Relaxed structures: Mn2NiZnAl4

Biaxial strain was applied to Mn2NiZnAl4 in the (001) plane. Positive strain is tensile. Indices refer to the conventional cell of the ordered crystal (Pmmm). On the tetragonal axes of the simpler crystal in which Ni and Zn aren't told apart, (001) is of the type {001}. The atoms and the rest of the lattice relaxed, so that the only stress is the imposed one.

Mn2NiZnAl4 (Pmmm), -1.5% biaxial strain in the (001) plane, spin-polarized, relaxed in PBE (VASP):
{"group": "Pmmm", "cell": {"a": 2.766, "b": 5.528, "c": 6.948}, "sites": [["Al", "4u", 0, 0.2594, 0.2541], ["Mn", "1d", 0.5, 0, 0.5], ["Mn", "1h", 0.5, 0.5, 0.5], ["Ni", "1f", 0.5, 0.5, 0], ["Zn", "1b", 0.5, 0, 0]]}

Mn2NiZnAl4 (Pmmm), -3% biaxial strain in the (001) plane, spin-polarized, relaxed in PBE (VASP):
{"group": "Pmmm", "cell": {"a": 2.724, "b": 5.444, "c": 7.124}, "sites": [["Al", "4u", 0, 0.2584, 0.2551], ["Mn", "1d", 0.5, 0, 0.5], ["Mn", "1h", 0.5, 0.5, 0.5], ["Ni", "1f", 0.5, 0.5, 0], ["Zn", "1b", 0.5, 0, 0]]}

Mn2NiZnAl4 (Pmmm), -4.5% biaxial strain in the (001) plane, spin-polarized, relaxed in PBE (VASP):
{"group": "Pmmm", "cell": {"a": 2.682, "b": 5.36, "c": 7.294}, "sites": [["Al", "4u", 0, 0.2574, 0.2562], ["Mn", "1d", 0.5, 0, 0.5], ["Mn", "1h", 0.5, 0.5, 0.5], ["Ni", "1f", 0.5, 0.5, 0], ["Zn", "1b", 0.5, 0, 0]]}

Mn2NiZnAl4 (Pmmm), -4.5% biaxial strain in the (001) plane, other dimensions held, spin-polarized, relaxed in PBE (VASP):
{"group": "Pmmm", "cell": {"a": 2.682, "b": 5.36, "c": 6.777}, "sites": [["Al", "4u", 0, 0.2582, 0.2541], ["Mn", "1d", 0.5, 0, 0.5], ["Mn", "1h", 0.5, 0.5, 0.5], ["Ni", "1f", 0.5, 0.5, 0], ["Zn", "1b", 0.5, 0, 0]]}
